Relaxed structures: HfTi3N4

One point defect at a time was put into HfTi3N4: N vacancy (next to 1 Hf and 5 Ti); Ti vacancy (site 1 of 2); Hf vacancy. The perfect cell has 32 atoms. Its lattice was held, and the atoms relaxed.

A neutral N vacancy (next to 1 Hf and 5 Ti) in HfTi3N4 (P4/mmm), 32-atom cell, relaxed in PBEsol (VASP):
{"group": "I4mm", "cell": {"a": 6.093, "c": 17.114}, "sites": [["Hf", "2a", 0, 0, 0.2486], ["Hf", "2a", 0, 0, 0.7484], ["Hf", "4b", 0, 0.5, 0.252], ["N", "2a", 0, 0, 0.1233], ["N", "2a", 0, 0, 0.6214], ["N", "2a", 0, 0, 0.8782], ["N", "4b", 0, 0.5, 0.1226], ["N", "4b", 0, 0.5, 0.3782], ["N", "8c", 0.2492, 0.2492, 0.4994], ["N", "8c", 0.2496, 0.2496, 0.2495], ["Ti", "2a", 0, 0, 0.0011], ["Ti", "2a", 0, 0, 0.5046], ["Ti", "4b", 0, 0.5, 0.4983], ["Ti", "8c", 0.2409, 0.2409, 0.8805], ["Ti", "8c", 0.2499, 0.2499, 0.6191]]}

A neutral Ti vacancy (site 1 of 2) in HfTi3N4 (P4/mmm), 32-atom cell, relaxed in PBEsol (VASP):
{"group": "I4mm", "cell": {"a": 6.093, "c": 17.114}, "sites": [["Hf", "8c", 0.2476, 0.2476, 0.4969], ["N", "2a", 0, 0, 0.2487], ["N", "2a", 0, 0, 0.507], ["N", "2a", 0, 0, 0.7512], ["N", "2a", 0, 0, 0.9981], ["N", "4b", 0, 0.5, 0.2502], ["N", "4b", 0, 0.5, 0.4996], ["N", "8c", 0.2416, 0.2416, 0.872], ["N", "8c", 0.2496, 0.2496, 0.1278], ["Ti", "2a", 0, 0, 0.1277], ["Ti", "2a", 0, 0, 0.6329], ["Ti", "2a", 0, 0, 0.867], ["Ti", "4b", 0, 0.5, 0.1323], ["Ti", "4b", 0, 0.5, 0.3685], ["Ti", "8c", 0.2412, 0.2412, 0.2526]]}

A neutral Hf vacancy in HfTi3N4 (P4/mmm), 32-atom cell, relaxed in PBEsol (VASP):
{"group": "I4/mmm", "cell": {"a": 6.093, "c": 17.114}, "sites": [["Hf", "2b", 0, 0, 0.5], ["Hf", "4c", 0, 0.5, 0], ["N", "4e", 0, 0, 0.1298], ["N", "4e", 0, 0, 0.3733], ["N", "8f", 0.25, 0.25, 0.25], ["N", "8g", 0, 0.5, 0.1275], ["N", "8h", 0.247, 0.247, 0.5], ["Ti", "4d", 0, 0.5, 0.25], ["Ti", "4e", 0, 0, 0.2532], ["Ti", "16m", 0.2403, 0.2403, 0.1268]]}
